Relaxed structures from a DFT study of Na on Y's site in Y3Al5O12 (Ia-3d)

They can include metastable forms and reference structures, such as a clean host or a free molecule. Learned potentials proposed many of the starting structures, and made any amorphous part.

A periodic cell (Al20NaO48Y11, charge -1, net moment 1 μB), relaxed in HSE06:
80
Lattice="6.0052 6.0052 -6.0052 6.0052 6.0052 6.0052 6.0052 -6.0052 -6.0052" pbc="T T T"
O 11.586 0.651 -10.276
Al 10.577 0 -9.008
Al 9.017 2.997 -9.009
Al 14.972 3.02 -8.976
O 13.237 2.503 -8.64
O 9.392 1.205 -8.41
Al 12.02 3.013 -7.507
O 8.412 3.344 -7.226
O 7.816 -0.377 -6.603
O 6.613 -4.203 -6.405
O 11.406 1.803 -6.37
O 12.62 4.221 -6.359
Al 9.027 -1.517 -5.999
Al 6.019 -0.009 -5.993
Y 9.028 1.489 -6.012
Al 9.003 4.501 -6.026
Y 15.035 4.516 -5.999
Al 6.019 6.005 -5.983
O 6.614 1.784 -5.652
O 7.794 5.645 -5.529
O 10.223 -0.376 -5.373
O 13.821 6.382 -5.408
O 8.427 -2.666 -4.795
O 14.416 2.661 -4.785
O 9.615 3.373 -4.808
Y 6.01 -3.075 -4.488
Al 6.013 2.991 -4.504
Y 12.019 3.003 -4.507
O 6.386 -0.603 -4.21
O 12.354 0.627 -4.192
O 11.674 5.409 -4.222
O 8.666 1.195 -3.619
O 15.397 4.8 -3.602
O 9.462 7.224 -3.617
O 4.787 2.398 -3.372
O 7.23 3.501 -3.372
O 13.221 8.39 -3.363
Y 4.518 0 -3.004
Al 7.519 0.002 -3.003
Y 10.515 0.002 -3.002
Al 3.011 3.009 -3.003
Al 8.969 2.991 -3.033
Na 7.447 6.004 -3.001
Al 10.565 6 -3.001
Y 13.554 6.005 -3.002
O 4.789 -2.4 -2.635
O 10.783 2.448 -2.64
O 13.221 3.62 -2.643
O 8.666 -1.192 -2.387
O 2.637 1.207 -2.413
O 9.455 4.789 -2.39
O 6.385 0.604 -1.795
O 11.674 6.601 -1.784
O 5.579 5.353 -1.734
Al 12.009 3.027 -1.503
Y 6.011 3.075 -1.52
Y 12.019 9.007 -1.497
O 8.425 2.665 -1.211
O 3.587 3.348 -1.214
O 9.614 8.637 -1.2
O 4.233 -0.374 -0.612
O 10.223 0.376 -0.631
O 7.793 6.367 -0.477
O 11.403 4.221 -0.358
Al 6.019 0.008 -0.013
Y 2.964 1.474 -0.037
Al 9.027 1.517 -0.007
Y 8.972 4.532 0.028
Al 6.019 6.005 -0.022
Al 9.003 7.509 0.02
O 5.396 1.783 0.359
O 6.613 4.202 0.398
O 11.406 10.207 0.364
O 10.238 6.379 0.61
O 9.593 2.658 1.213
Al 6.005 2.978 1.501
O 8.643 4.798 2.411
O 4.777 3.553 2.639
Al 7.496 6.005 3.002
O 6.349 5.378 4.192

A periodic cell (Al20NaO48Y11, charge -2), relaxed in HSE06:
80
Lattice="6.0052 6.0052 -6.0052 6.0052 6.0052 6.0052 6.0052 -6.0052 -6.0052" pbc="T T T"
O 11.587 0.648 -10.274
Al 10.571 -0.002 -9.011
O 13.232 2.531 -8.636
O 9.383 1.207 -8.422
Al 12.016 3.022 -7.506
O 8.409 3.341 -7.227
O 7.806 -0.364 -6.624
O 6.617 -4.21 -6.394
O 11.399 1.808 -6.373
O 12.612 4.221 -6.349
Al 9.016 -1.504 -6.018
Y 9.018 1.49 -6.012
Al 9.006 4.499 -6.028
Y 15.025 4.51 -6.004
Al 6.02 6.005 -5.98
O 6.607 1.783 -5.667
O 7.789 5.628 -5.537
O 10.217 -0.367 -5.395
O 13.812 6.369 -5.395
O 8.401 -2.617 -4.802
O 14.414 2.661 -4.789
O 9.623 3.366 -4.815
Y 6.02 -3.072 -4.484
Al 6.01 2.982 -4.51
Y 12.003 3.005 -4.496
O 6.377 -0.584 -4.215
O 12.355 0.62 -4.202
O 11.637 5.415 -4.214
O 9.435 7.268 -3.655
O 8.667 1.194 -3.625
O 15.388 4.796 -3.595
O 4.781 2.392 -3.379
O 7.227 3.472 -3.381
O 13.215 8.392 -3.37
Y 4.503 -0.001 -3.006
Al 7.519 -0.001 -3.006
Y 10.513 0 -3.006
Al 3.005 3.003 -2.996
Al 8.996 3.03 -3.005
Na 7.509 6.006 -3.001
Al 10.45 6.004 -3.005
Y 13.511 6.003 -3.006
Al 8.995 8.979 -3.008
O 4.781 -2.395 -2.633
O 10.806 2.389 -2.638
O 13.215 3.617 -2.641
O 8.668 -1.195 -2.386
O 2.632 1.209 -2.422
O 9.435 4.739 -2.355
O 6.378 0.582 -1.796
O 11.637 6.594 -1.797
O 5.581 5.355 -1.74
Al 12.006 3.012 -1.5
Y 6.018 3.071 -1.531
Y 12.002 9.004 -1.513
O 8.4 2.616 -1.21
O 3.584 3.341 -1.208
O 9.623 8.642 -1.198
O 4.23 -0.375 -0.612
O 10.216 0.365 -0.615
O 7.79 6.381 -0.476
O 11.43 4.207 -0.341
Y 8.997 4.53 -0.071
Al 6.006 0.009 -0.001
Al 9.017 1.505 0.007
Al 6.021 6.004 -0.031
Al 12.011 5.995 -0.004
Al 9.006 7.51 0.016
Y 2.991 1.474 0.066
O 5.426 1.796 0.336
O 6.617 4.207 0.382
O 11.399 10.201 0.362
O 10.235 6.378 0.606
O 9.59 2.663 1.203
Al 6.001 2.992 1.495
O 8.638 4.794 2.416
O 4.8 3.615 2.633
Al 9.01 3.001 2.99
Al 7.496 6.004 2.999
O 6.349 5.384 4.194

A periodic cell (Al20NaO48Y11, charge -1, net moment 1 μB), relaxed in HSE06:
80
Lattice="6.0052 6.0052 -6.0052 6.0052 6.0052 6.0052 6.0052 -6.0052 -6.0052" pbc="T T T"
O 11.625 0.631 -10.232
Al 10.475 0.042 -9.101
O 13.235 2.543 -8.64
O 9.358 1.214 -8.427
Al 12.018 3.02 -7.502
O 8.407 3.348 -7.227
O 7.803 -0.36 -6.621
O 6.611 -4.21 -6.37
O 11.42 1.799 -6.363
O 12.612 4.224 -6.348
Al 9.015 -1.501 -6.034
Y 9.007 1.505 -6.01
Al 9.013 4.502 -6.03
Y 15.011 4.5 -6.014
Al 6.038 5.996 -5.978
Al 12.009 5.997 -5.993
O 6.608 1.785 -5.659
O 10.25 -0.365 -5.474
O 7.804 5.635 -5.526
O 13.806 6.367 -5.389
O 8.41 -2.607 -4.815
O 14.406 2.644 -4.793
O 9.619 3.371 -4.808
Y 6.032 -3.031 -4.481
Al 6.01 2.989 -4.508
Y 11.998 3.022 -4.488
O 6.372 -0.587 -4.215
O 12.361 0.617 -4.17
O 11.63 5.401 -4.206
O 9.446 7.279 -3.662
O 8.668 1.194 -3.638
O 15.369 4.793 -3.616
O 4.787 2.382 -3.378
O 7.217 3.498 -3.36
O 13.207 8.408 -3.375
Na 7.574 6.003 -3.084
Y 4.497 -0.012 -3.012
Al 7.522 -0.003 -3.015
Y 10.509 0.015 -2.956
Al 3.009 2.994 -3.006
Al 9.003 3.038 -3.007
Al 10.447 6.01 -3.002
Y 13.478 6.005 -2.999
Al 9.001 8.985 -3.011
O 4.777 -2.4 -2.628
O 10.805 2.387 -2.629
O 13.225 3.609 -2.628
O 8.667 -1.187 -2.381
O 2.639 1.216 -2.399
O 9.435 4.742 -2.351
O 6.384 0.589 -1.796
O 11.631 6.602 -1.795
O 5.495 5.364 -1.744
Y 6.061 2.922 -1.522
Al 12.008 3.007 -1.491
Y 11.997 9.006 -1.509
O 8.406 2.599 -1.211
O 3.643 3.381 -1.232
O 9.618 8.638 -1.207
O 4.237 -0.373 -0.613
O 10.226 0.362 -0.586
O 7.765 6.368 -0.509
O 11.428 4.213 -0.345
Y 9.008 4.517 -0.076
Al 9.016 1.497 0.017
Al 12.005 6.001 -0.006
Al 8.995 7.504 -0.001
Y 3 1.481 0.062
Al 6.056 6.039 0.079
O 6.593 4.207 0.341
O 5.428 1.779 0.355
O 11.401 10.209 0.371
O 10.219 6.372 0.594
O 9.599 2.654 1.208
Al 5.991 3.007 1.493
O 8.629 4.8 2.412
O 4.798 3.643 2.629
Al 8.998 3.014 2.989
Al 7.505 6.007 3.031
O 6.354 5.388 4.215

A periodic cell (Al20NaO48Y11, net moment 2 μB), relaxed in HSE06:
80
Lattice="6.0052 6.0052 -6.0052 6.0052 6.0052 6.0052 6.0052 -6.0052 -6.0052" pbc="T T T"
O 11.567 0.628 -10.232
Al 10.479 -0.003 -9.007
Al 14.98 3.027 -8.981
O 13.237 2.504 -8.652
O 9.362 1.209 -8.406
Al 12.019 3.012 -7.509
O 8.403 3.356 -7.228
O 7.806 -0.372 -6.609
O 6.589 -4.209 -6.367
O 11.413 1.797 -6.375
O 12.616 4.222 -6.362
Al 9.024 -1.507 -6.016
Al 6.009 0 -6.005
Y 9.011 1.5 -6.013
Al 9.001 4.502 -6.018
Y 15.015 4.504 -6.002
Al 6.037 5.976 -6.033
O 6.611 1.782 -5.656
O 7.783 5.648 -5.511
O 10.238 -0.367 -5.426
O 13.81 6.376 -5.407
O 8.426 -2.645 -4.803
O 14.409 2.648 -4.788
O 9.609 3.368 -4.804
Y 6.041 -2.978 -4.487
Al 6.014 2.99 -4.508
Y 12.009 3.009 -4.508
O 6.379 -0.608 -4.214
O 12.358 0.622 -4.192
O 11.661 5.402 -4.216
O 8.663 1.186 -3.628
O 15.367 4.794 -3.61
O 9.458 7.232 -3.63
O 4.786 2.393 -3.376
O 7.231 3.498 -3.366
O 13.215 8.407 -3.376
Al 3.003 -3 -3.003
Y 4.507 -0.001 -3.006
Al 7.513 0.001 -3.005
Y 10.512 0.001 -3.007
Al 8.976 2.981 -3.034
Na 7.511 6.003 -3.001
Al 10.542 6.001 -3.004
Y 13.515 6.004 -3.005
O 4.787 -2.395 -2.635
O 10.779 2.422 -2.638
O 13.214 3.602 -2.635
O 8.663 -1.186 -2.383
O 2.633 1.207 -2.397
O 9.454 4.778 -2.381
O 6.378 0.609 -1.797
O 5.567 5.375 -1.786
O 11.661 6.607 -1.796
Y 6.041 2.983 -1.526
Al 11.997 3.011 -1.498
Y 12.01 8.998 -1.503
O 8.424 2.643 -1.207
O 3.616 3.37 -1.229
O 9.608 8.641 -1.206
O 4.223 -0.371 -0.61
O 10.239 0.365 -0.581
O 7.784 6.362 -0.498
O 11.401 4.226 -0.369
Al 6.008 -0.002 -0.007
Y 2.972 1.481 -0.026
Al 9.023 1.506 0.005
Y 8.978 4.523 0.014
Al 6.036 6.031 0.018
Al 9.002 7.506 0.008
O 5.394 1.777 0.364
O 6.59 4.207 0.357
O 11.414 10.212 0.364
O 10.23 6.374 0.605
O 9.624 2.632 1.223
Al 5.993 2.993 1.492
O 8.639 4.796 2.389
O 4.773 3.578 2.632
Al 7.504 6.004 2.998
Al 9.007 9.004 2.998
O 6.353 5.38 4.184

A periodic cell (Al20NaO48Y11, charge +2, net moment 2 μB), relaxed in HSE06:
80
Lattice="6.0052 6.0052 -6.0052 6.0052 6.0052 6.0052 6.0052 -6.0052 -6.0052" pbc="T T T"
O 11.623 0.62 -10.264
Al 10.483 0.038 -9.112
Al 9.044 -2.963 -9.042
O 13.25 2.506 -8.662
O 9.377 1.216 -8.429
Al 12.013 2.989 -7.515
O 8.43 3.335 -7.203
O 7.812 -0.357 -6.609
O 11.446 1.748 -6.391
O 12.569 4.212 -6.364
O 6.686 -4.308 -6.345
Al 9.019 -1.48 -5.994
Al 6.016 -0.011 -6.002
Y 9.025 1.47 -6.035
Al 9.096 4.367 -5.96
Y 14.944 4.513 -6.047
Al 11.975 5.974 -5.969
Al 17.832 6.009 -5.998
O 6.584 1.807 -5.676
O 10.249 -0.362 -5.402
O 13.753 6.399 -5.424
O 7.7 5.029 -4.978
O 8.43 -2.646 -4.817
O 14.455 2.647 -4.798
O 9.77 3.272 -4.783
Al 5.92 3.05 -4.643
Y 6.011 -3.043 -4.48
Y 12.08 2.965 -4.498
O 6.385 -0.578 -4.212
O 11.66 5.37 -4.204
O 12.375 0.605 -4.146
O 7.32 4.024 -3.978
O 9.501 7.24 -3.703
O 8.605 1.296 -3.584
O 15.367 4.807 -3.641
O 13.206 8.407 -3.362
O 4.919 2.489 -3.343
Y 4.505 -0.048 -3.053
Al 8.956 -2.896 -2.984
Y 10.509 0.036 -2.969
Al 7.485 0.052 -2.995
Al 9.189 3.014 -3.005
Al 10.538 5.906 -2.969
Y 13.513 6.014 -2.996
Na 7.507 6.182 -2.83
O 4.784 -2.399 -2.639
O 10.867 2.363 -2.587
O 13.271 3.587 -2.612
O 8.643 -1.142 -2.401
O 2.699 1.244 -2.414
O 9.398 4.753 -2.386
O 6.31 0.591 -1.762
O 5.512 5.304 -1.771
O 11.643 6.587 -1.79
Al 12.083 2.973 -1.465
Y 11.993 8.98 -1.535
Y 6.02 2.89 -1.43
O 8.327 2.667 -1.308
O 9.572 8.625 -1.256
O 3.666 3.412 -1.22
O 10.15 0.419 -0.642
O 4.089 -0.337 -0.516
O 7.768 6.353 -0.5
O 11.459 4.177 -0.344
Y 2.99 1.576 -0.114
Al 8.934 1.541 -0.033
Y 9.003 4.53 -0.043
Al 9.005 7.501 -0.017
Al 6.057 6.026 0.106
O 11.251 10.235 0.269
O 5.344 1.785 0.403
O 6.583 4.193 0.355
O 10.229 6.371 0.601
O 9.559 2.661 1.172
Al 5.994 3.014 1.519
O 8.629 4.799 2.422
O 4.763 3.604 2.637
Al 8.997 3.009 2.989
Al 7.529 6.016 3.052
O 6.407 5.427 4.294

A periodic cell (Al20NaO48Y11, charge +4), relaxed in HSE06:
80
Lattice="6.0052 6.0052 -6.0052 6.0052 6.0052 6.0052 6.0052 -6.0052 -6.0052" pbc="T T T"
O 11.676 0.566 -10.267
Al 10.503 -0.027 -9.141
Al 9.003 -2.975 -8.975
Al 9.067 2.941 -9.038
O 13.239 2.587 -8.587
O 9.428 1.175 -8.438
Al 11.969 3.018 -7.459
O 8.51 3.315 -7.246
O 7.816 -0.382 -6.664
O 6.615 -4.136 -6.348
O 11.447 1.747 -6.348
O 12.549 4.22 -6.316
Al 6.079 -0.012 -6.073
Y 14.883 4.507 -6.066
Al 9.025 -1.489 -6.039
Y 9.049 1.437 -6.046
Al 9.088 4.42 -6.022
Al 12 5.996 -5.959
O 6.714 1.742 -5.655
O 7.609 5.437 -5.694
O 10.249 -0.399 -5.396
O 13.785 6.395 -5.406
Al 5.234 2.305 -4.917
O 8.372 -2.581 -4.846
O 14.359 2.639 -4.753
O 9.606 3.306 -4.755
Y 6.024 -2.939 -4.479
Y 12.049 2.995 -4.467
O 6.311 -0.58 -4.229
O 11.617 5.423 -4.185
O 12.367 0.567 -4.135
O 9.331 7.293 -3.773
O 8.641 1.158 -3.613
O 15.369 4.762 -3.65
O 13.288 8.392 -3.408
O 4.845 2.375 -3.256
Al 8.993 -2.951 -3.144
O 8.471 4.512 -3.127
Al 10.545 6.282 -3.103
Y 10.524 -0.106 -2.977
Al 7.482 -0.041 -3.021
Al 9.18 2.71 -2.982
Y 13.533 5.996 -3.017
Y 4.507 -0.059 -2.865
Na 7.442 6.453 -2.808
O 4.793 -2.404 -2.633
O 10.862 2.378 -2.589
O 13.237 3.638 -2.608
O 8.661 -1.204 -2.439
O 2.663 1.232 -2.362
O 9.456 4.929 -2.332
O 6.398 0.571 -1.76
O 5.534 5.258 -1.783
O 11.627 6.714 -1.803
Al 12.031 3.087 -1.469
Y 12.274 9.054 -1.505
Y 6.02 2.857 -1.438
O 9.132 8.519 -1.352
O 8.42 2.664 -1.283
O 3.682 3.4 -1.217
O 4.19 -0.357 -0.553
O 10.204 0.352 -0.627
O 7.738 6.237 -0.496
O 11.335 4.298 -0.371
Al 11.92 0.21 -0.017
Y 2.983 1.533 -0.012
Al 8.996 1.498 -0.014
Al 8.786 7.48 0.04
Y 8.955 4.476 0.121
Al 6.019 5.969 0.127
O 10.938 9.722 0.119
O 5.387 1.778 0.377
O 6.594 4.157 0.374
O 10.294 6.74 0.629
O 9.638 2.625 1.182
Al 6.01 2.972 1.529
O 8.672 4.813 2.384
O 4.834 3.573 2.725
Al 7.554 6.032 3.033
O 6.464 5.419 4.329

A periodic cell (Al20NaO48Y11, charge +1, net moment 1 μB), relaxed in HSE06:
80
Lattice="6.0052 6.0052 -6.0052 6.0052 6.0052 6.0052 6.0052 -6.0052 -6.0052" pbc="T T T"
O 11.581 0.628 -10.293
Al 9.037 -2.958 -9.033
Al 10.574 -0.017 -9.009
O 13.246 2.495 -8.657
O 9.405 1.207 -8.423
Al 12.014 2.993 -7.516
O 8.433 3.331 -7.204
O 7.814 -0.362 -6.61
O 6.678 -4.307 -6.361
O 11.428 1.758 -6.402
O 12.574 4.214 -6.364
Al 9.013 -1.491 -5.984
Al 6.022 -0.014 -5.999
Y 9.044 1.459 -6.043
Al 9.104 4.357 -5.96
Y 14.948 4.526 -6.04
Al 11.979 5.999 -5.982
O 6.583 1.809 -5.679
O 10.219 -0.37 -5.355
O 13.757 6.405 -5.424
O 7.72 5.027 -4.973
O 8.415 -2.656 -4.805
O 14.46 2.663 -4.794
O 9.781 3.264 -4.785
Al 5.923 3.053 -4.644
Y 5.995 -3.074 -4.479
Y 12.081 2.943 -4.509
O 6.391 -0.568 -4.211
O 12.369 0.605 -4.177
O 11.665 5.391 -4.213
O 7.341 4.002 -3.994
O 9.494 7.243 -3.69
O 8.604 1.298 -3.581
O 15.388 4.805 -3.615
O 4.909 2.495 -3.352
O 13.213 8.394 -3.356
Al 8.951 -2.907 -2.98
Y 4.509 -0.036 -3.045
Y 10.511 0.026 -3.008
Al 7.483 0.061 -2.984
Al 9.182 3.015 -3.003
Al 10.547 5.913 -2.973
Y 13.549 6.012 -3.004
Na 7.455 6.135 -2.791
O 4.787 -2.395 -2.642
O 10.863 2.364 -2.592
O 13.257 3.594 -2.625
O 8.638 -1.148 -2.405
O 2.686 1.237 -2.431
O 9.415 4.753 -2.392
O 6.305 0.595 -1.762
O 11.651 6.584 -1.789
O 5.594 5.304 -1.747
Al 12.078 2.978 -1.473
Y 11.997 8.983 -1.535
Y 5.961 3.05 -1.434
O 8.314 2.685 -1.313
O 3.602 3.366 -1.202
O 9.578 8.634 -1.244
O 10.135 0.426 -0.665
O 4.091 -0.343 -0.522
O 7.795 6.37 -0.469
O 11.462 4.174 -0.339
Y 2.98 1.562 -0.107
Al 11.801 0.018 -0.001
Al 8.925 1.554 -0.048
Y 8.992 4.539 -0.038
Al 6.027 5.991 -0.016
Al 9.017 7.51 -0.001
O 11.256 10.238 0.263
O 5.337 1.804 0.392
O 6.61 4.195 0.403
O 10.243 6.378 0.61
O 9.551 2.666 1.166
Al 6 3 1.524
O 8.636 4.793 2.429
O 4.764 3.584 2.642
Al 9.01 2.996 2.99
Al 7.518 6.013 3.023
O 6.4 5.426 4.279

A periodic cell (Al20NaO48Y11, charge +3, net moment 3 μB), relaxed in HSE06:
80
Lattice="6.0052 6.0052 -6.0052 6.0052 6.0052 6.0052 6.0052 -6.0052 -6.0052" pbc="T T T"
O 11.538 0.509 -10.344
Al 8.97 -3.001 -8.957
Al 9.079 2.943 -9.03
Al 10.527 -0.136 -8.948
O 13.215 2.566 -8.619
O 9.451 1.169 -8.43
Al 11.97 3.029 -7.474
O 8.492 3.346 -7.239
O 7.821 -0.383 -6.672
O 11.43 1.765 -6.378
O 6.599 -4.124 -6.34
O 12.555 4.226 -6.322
Al 6.093 0.005 -6.078
Al 9.024 -1.506 -6.049
Y 9.059 1.463 -6.048
Al 8.966 4.483 -5.96
Y 14.89 4.52 -6.049
Al 11.99 6.014 -5.969
O 6.731 1.754 -5.656
O 7.638 5.556 -5.539
O 10.239 -0.401 -5.414
O 13.799 6.394 -5.407
Al 5.252 2.293 -4.907
O 8.365 -2.57 -4.827
O 14.359 2.653 -4.748
O 9.582 3.317 -4.747
Y 6.049 -2.853 -4.49
Y 12.034 2.971 -4.484
O 6.312 -0.564 -4.221
O 12.359 0.588 -4.23
O 11.624 5.442 -4.189
O 9.345 7.309 -3.718
O 8.628 1.156 -3.614
O 15.367 4.748 -3.598
O 13.302 8.385 -3.413
O 4.827 2.374 -3.256
Al 8.982 -2.958 -3.125
Y 10.532 -0.132 -3.057
Al 10.558 6.285 -3.087
Al 7.475 -0.027 -2.997
Al 9.173 2.703 -2.978
O 8.518 4.513 -3.045
Y 13.542 5.997 -3.032
Y 4.476 -0.043 -2.827
Na 7.439 6.405 -2.799
O 4.791 -2.382 -2.641
O 10.857 2.364 -2.593
O 13.21 3.638 -2.621
O 8.653 -1.202 -2.424
O 2.617 1.202 -2.392
O 9.531 4.918 -2.284
O 6.379 0.583 -1.756
O 5.684 5.271 -1.809
O 11.651 6.726 -1.798
Al 12.017 3.083 -1.477
Y 12.274 9.07 -1.526
Y 5.946 2.986 -1.438
O 8.435 2.65 -1.268
O 9.161 8.544 -1.321
O 3.602 3.322 -1.197
O 10.246 0.338 -0.584
O 4.174 -0.375 -0.541
O 7.798 6.248 -0.48
O 11.347 4.315 -0.379
Al 12.049 0.15 -0.16
Y 2.946 1.478 0.039
Al 9.025 1.488 -0.012
Al 6.014 5.95 -0.025
Y 8.941 4.466 0.118
Al 8.817 7.491 0.064
O 10.923 9.685 0.106
O 5.386 1.788 0.371
O 6.616 4.161 0.396
O 10.325 6.746 0.634
O 9.689 2.599 1.193
Al 6.017 2.962 1.522
O 8.675 4.8 2.36
O 4.825 3.552 2.706
Al 7.515 6.016 2.957
O 6.379 5.398 4.182

A periodic cell (Al20NaO48Y11, charge -1, net moment 1 μB), relaxed in DD-RSH-CAM:
80
Lattice="6.0052 6.0052 -6.0052 6.0052 6.0052 6.0052 6.0052 -6.0052 -6.0052" pbc="T T T"
O 11.58 0.644 -10.28
Al 10.576 -0.004 -9.013
Al 9.016 2.985 -8.997
O 13.218 2.548 -8.642
O 9.393 1.197 -8.415
Al 12.012 3.028 -7.505
O 8.428 3.34 -7.225
O 7.804 -0.372 -6.602
O 6.595 -4.195 -6.398
O 11.419 1.805 -6.375
O 12.602 4.219 -6.346
Al 9.016 -1.513 -6.011
Al 6.004 -0.006 -5.997
Y 9.03 1.482 -6.029
Al 9.006 4.497 -6.025
Y 15.034 4.507 -6.003
Al 6.021 6.01 -5.983
O 6.602 1.785 -5.651
O 7.792 5.636 -5.563
O 10.22 -0.373 -5.407
O 13.828 6.37 -5.421
O 8.42 -2.636 -4.802
O 14.433 2.656 -4.789
O 9.585 3.352 -4.805
Y 6.013 -3.065 -4.484
Al 6.026 2.992 -4.5
Y 12.017 2.999 -4.509
O 6.371 -0.589 -4.214
O 12.356 0.62 -4.191
O 11.672 5.445 -4.216
O 8.668 1.155 -3.604
O 15.397 4.795 -3.584
O 9.397 7.239 -3.625
O 4.802 2.419 -3.365
O 7.254 3.477 -3.362
O 13.22 8.401 -3.361
Al 10.56 6.127 -3.058
Y 10.519 -0.054 -3.018
Y 4.516 0.009 -2.988
Al 7.515 -0.037 -3.003
Al 8.96 2.896 -3.042
Al 3.015 3.003 -2.999
Y 13.555 5.995 -3.001
Na 7.433 6.105 -3.017
Al 8.981 8.981 -2.996
O 4.777 -2.406 -2.631
O 10.776 2.484 -2.644
O 13.218 3.599 -2.646
O 8.671 -1.214 -2.397
O 2.644 1.207 -2.428
O 9.524 4.76 -2.39
O 6.389 0.565 -1.799
O 11.665 6.606 -1.796
O 5.59 5.367 -1.743
Al 12.007 3.025 -1.502
Y 6.011 3.083 -1.515
Y 12.02 9.017 -1.495
O 8.447 2.664 -1.203
O 3.578 3.345 -1.209
O 9.609 8.635 -1.198
O 4.234 -0.373 -0.587
O 10.222 0.366 -0.625
O 7.806 6.356 -0.47
O 11.396 4.225 -0.373
Al 6.024 0.012 -0.012
Y 2.984 1.479 0.036
Al 9.03 1.506 -0.006
Al 6.02 6.009 -0.036
Al 9.01 7.506 0.016
Y 8.952 4.52 0.101
O 5.439 1.797 0.345
O 6.605 4.209 0.401
O 11.422 10.206 0.371
O 10.229 6.372 0.608
O 9.575 2.642 1.225
Al 6.006 2.985 1.505
O 8.638 4.797 2.425
O 4.8 3.578 2.643
Al 7.499 6.015 3.007
O 6.351 5.392 4.186

A periodic cell (Al20NaO48Y11, charge -2), relaxed in DD-RSH-CAM:
80
Lattice="6.0052 6.0052 -6.0052 6.0052 6.0052 6.0052 6.0052 -6.0052 -6.0052" pbc="T T T"
O 11.585 0.638 -10.275
Al 10.569 -0.001 -9.011
O 13.228 2.558 -8.639
O 9.381 1.206 -8.434
Al 12.015 3.026 -7.505
O 8.422 3.339 -7.226
O 7.81 -0.362 -6.61
O 6.604 -4.205 -6.387
O 11.414 1.808 -6.375
O 12.599 4.219 -6.345
Al 9.013 -1.507 -6.017
Y 9.022 1.495 -6.009
Al 9.006 4.499 -6.032
Y 15.027 4.511 -6.008
Al 6.022 6.007 -5.98
O 6.594 1.784 -5.671
O 7.793 5.633 -5.565
O 10.213 -0.367 -5.41
O 13.815 6.365 -5.406
O 8.413 -2.624 -4.806
O 14.427 2.665 -4.792
O 9.607 3.368 -4.815
Y 6.011 -3.07 -4.482
Al 6.01 2.978 -4.512
Y 11.999 3.002 -4.502
O 6.378 -0.565 -4.214
O 12.35 0.606 -4.197
O 11.641 5.428 -4.212
O 8.671 1.191 -3.613
O 15.386 4.798 -3.583
O 9.437 7.269 -3.644
O 4.782 2.409 -3.377
O 7.222 3.445 -3.377
O 13.211 8.406 -3.365
Y 4.506 -0.001 -3.006
Al 7.522 -0.001 -3.005
Y 10.509 -0.001 -3.006
Al 3.004 3.003 -2.997
Al 8.994 3.03 -3.003
Na 7.508 6.006 -3.002
Al 10.452 6.004 -3.006
Y 13.515 6.005 -3.006
Al 8.994 8.979 -3.008
O 4.782 -2.41 -2.634
O 10.809 2.403 -2.641
O 13.211 3.603 -2.646
O 8.671 -1.192 -2.398
O 2.633 1.207 -2.442
O 9.437 4.739 -2.367
O 6.377 0.564 -1.798
O 11.641 6.58 -1.799
O 5.578 5.366 -1.741
Al 12.008 3.01 -1.5
Y 6.012 3.069 -1.527
Y 11.999 9.007 -1.51
O 8.413 2.622 -1.205
O 3.568 3.342 -1.209
O 9.607 8.641 -1.196
O 4.229 -0.372 -0.596
O 10.213 0.366 -0.601
O 7.793 6.376 -0.447
O 11.447 4.207 -0.343
Y 9.004 4.527 -0.07
Al 6.007 0.008 -0.001
Al 9.013 1.505 0.006
Al 6.021 6.002 -0.031
Al 12.012 5.995 -0.004
Al 9.006 7.51 0.02
Y 2.999 1.476 0.064
O 5.442 1.796 0.338
O 6.604 4.204 0.377
O 11.414 10.2 0.363
O 10.234 6.375 0.59
O 9.574 2.662 1.202
Al 6.003 2.993 1.494
O 8.639 4.796 2.435
O 4.803 3.6 2.634
Al 9.009 3 2.991
Al 7.494 6.004 2.999
O 6.344 5.398 4.19

A periodic cell (Al20NaO48Y11, charge -1, net moment 1 μB), relaxed in DD-RSH-CAM:
80
Lattice="6.0052 6.0052 -6.0052 6.0052 6.0052 6.0052 6.0052 -6.0052 -6.0052" pbc="T T T"
O 11.63 0.623 -10.247
Al 10.471 0.053 -9.132
O 13.234 2.56 -8.644
O 9.357 1.21 -8.452
Al 12.021 3.021 -7.503
O 8.423 3.343 -7.223
O 7.808 -0.356 -6.605
O 6.6 -4.203 -6.375
O 11.442 1.802 -6.357
O 12.597 4.223 -6.346
Al 9.02 -1.501 -6.03
Y 9.011 1.506 -6.001
Al 9.013 4.501 -6.032
Y 15.008 4.499 -6.021
Al 6.04 6 -5.983
Al 12.008 5.995 -5.99
O 6.594 1.788 -5.662
O 7.807 5.639 -5.55
O 10.249 -0.359 -5.487
O 13.809 6.363 -5.402
O 8.426 -2.612 -4.817
O 14.423 2.65 -4.792
O 9.605 3.373 -4.808
Y 6.032 -3.035 -4.483
Al 6.012 2.986 -4.505
Y 11.995 3.026 -4.491
O 6.369 -0.573 -4.211
O 12.357 0.6 -4.164
O 11.634 5.413 -4.201
O 8.67 1.189 -3.623
O 15.368 4.799 -3.609
O 9.44 7.274 -3.646
O 4.791 2.396 -3.373
O 7.214 3.477 -3.355
O 13.201 8.422 -3.368
Na 7.583 6.004 -3.114
Y 4.5 -0.014 -3.011
Al 7.521 -0.004 -3.014
Y 10.504 0.016 -2.951
Al 3.01 2.995 -3.001
Al 9 3.037 -3.008
Al 10.45 6.009 -3
Y 13.478 6.004 -2.996
Al 8.999 8.985 -3.01
O 4.779 -2.419 -2.631
O 10.806 2.404 -2.632
O 13.22 3.598 -2.634
O 8.669 -1.183 -2.392
O 2.642 1.212 -2.415
O 9.427 4.747 -2.367
O 6.383 0.581 -1.796
O 5.499 5.384 -1.763
O 11.636 6.586 -1.796
Y 6.064 2.909 -1.52
Al 12.008 3.011 -1.492
Y 11.995 9.008 -1.505
O 8.415 2.603 -1.208
O 3.622 3.374 -1.225
O 9.601 8.635 -1.201
O 4.237 -0.373 -0.598
O 10.22 0.362 -0.578
O 7.766 6.363 -0.473
O 11.443 4.212 -0.343
Y 9.011 4.516 -0.079
Al 9.012 1.497 0.015
Al 12.006 6.001 -0.003
Al 8.995 7.501 0.009
Y 3.005 1.48 0.058
Al 6.057 6.04 0.098
O 6.576 4.204 0.34
O 5.444 1.778 0.357
O 11.417 10.208 0.375
O 10.218 6.366 0.583
O 9.581 2.655 1.206
Al 5.989 3.007 1.495
O 8.631 4.801 2.436
O 4.799 3.628 2.635
Al 8.994 3.013 2.99
Al 7.504 6.006 3.035
O 6.349 5.402 4.212
